Relaxed structures: WMoS2Se2

Biaxial strain was applied to WMoS2Se2 in the (001) plane. Positive strain is tensile. Indices refer to the conventional cell of the ordered crystal (Pm). On the hexagonal axes of the simpler crystal in which Mo and W aren't told apart, (001) is of the type {0001}. The atoms and the rest of the lattice relaxed, so that the only stress is the imposed one.

WMoS2Se2 (Pm), -1.5% biaxial strain in the (001) plane, relaxed in PBE+D3(BJ) (VASP):
{"group": "Pm", "cell": {"a": 5.492, "b": 3.17, "c": 6.472, "beta": 106.45}, "sites": [["Mo", "1a", 0.0043, 0, 0.0103], ["S", "1a", 0.7536, 0, 0.2601], ["S", "1b", 0.2533, 0.5, 0.26], ["Se", "1a", 0.5776, 0, 0.7314], ["Se", "1b", 0.0764, 0.5, 0.7312], ["W", "1b", 0.5028, 0.5, 0.0111]]}

WMoS2Se2 (Pm), -3% biaxial strain in the (001) plane, relaxed in PBE+D3(BJ) (VASP):
{"group": "Pm", "cell": {"a": 5.408, "b": 3.122, "c": 6.513, "beta": 106.07}, "sites": [["Mo", "1a", 0.0042, 0, 0.0103], ["S", "1a", 0.754, 0, 0.2609], ["S", "1b", 0.2532, 0.5, 0.2607], ["Se", "1a", 0.5776, 0, 0.7306], ["Se", "1b", 0.0761, 0.5, 0.7304], ["W", "1b", 0.5029, 0.5, 0.0111]]}

WMoS2Se2 (Pm), -4.5% biaxial strain in the (001) plane, relaxed in PBE+D3(BJ) (VASP):
{"group": "Pm", "cell": {"a": 5.325, "b": 3.074, "c": 6.558, "beta": 105.76}, "sites": [["Mo", "1a", 0.0041, 0, 0.0103], ["S", "1a", 0.7548, 0, 0.2618], ["S", "1b", 0.2536, 0.5, 0.2615], ["Se", "1a", 0.5771, 0, 0.7297], ["Se", "1b", 0.0754, 0.5, 0.7296], ["W", "1b", 0.503, 0.5, 0.0111]]}

WMoS2Se2 (Pm), -4.5% biaxial strain in the (001) plane, other dimensions held, relaxed in PBE+D3(BJ) (VASP):
{"group": "Pm", "cell": {"a": 5.325, "b": 3.074, "c": 6.407, "beta": 106.08}, "sites": [["Mo", "1a", 0.0042, 0, 0.0106], ["S", "1a", 0.7564, 0, 0.2674], ["S", "1b", 0.2551, 0.5, 0.2672], ["Se", "1a", 0.5755, 0, 0.7237], ["Se", "1b", 0.0737, 0.5, 0.7237], ["W", "1b", 0.503, 0.5, 0.0114]]}
